Relaxed structures: RuIr3O8

One point defect at a time was put into RuIr3O8: O vacancy (site 2 of 3); Ir vacancy (site 2 of 2). The perfect cell has 24 atoms. Its lattice was held, and the atoms relaxed.

A neutral Ir vacancy (site 2 of 2) in RuIr3O8 (Cmmm), 24-atom cell, relaxed in PBE (Quantum ESPRESSO):
{"group": "Immm", "cell": {"a": 6.409, "b": 6.41, "c": 12.674}, "sites": [["Ir", "2c", 0, 0, 0.5], ["Ir", "4j", 0, 0.5, 0.1198], ["Ir", "4j", 0, 0.5, 0.3721], ["O", "4g", 0, 0.3126, 0], ["O", "4h", 0, 0.31, 0.5], ["O", "8l", 0, 0.3081, 0.2465], ["O", "8m", 0.1913, 0, 0.3739], ["O", "8m", 0.2075, 0, 0.1392], ["Ru", "4i", 0, 0, 0.2446]]}
